Relaxed structures: ZnSiP2

In ZnSiP2, every P atom was replaced by N or As. Each began in the structure of ZnSiP2, and the atoms and the lattice relaxed within its symmetry.

ZnSiAs2 (I-42d), held on the lattice of ZnSiP2, relaxed in r2SCAN (VASP):
{"group": "I-42d", "cell": {"a": 5.374, "c": 10.458}, "sites": [["As", "8d", 0.2401, 0.75, 0.625], ["Si", "4b", 0, 0, 0.5], ["Zn", "4a", 0, 0, 0]]}

ZnSiAs2 (I-42d), held on the lattice of ZnSiP2, relaxed in PBEsol (Quantum ESPRESSO):
{"group": "I-42d", "cell": {"a": 5.351, "c": 10.439}, "sites": [["As", "8d", 0.2422, 0.75, 0.625], ["Si", "4b", 0, 0, 0.5], ["Zn", "4a", 0, 0, 0]]}
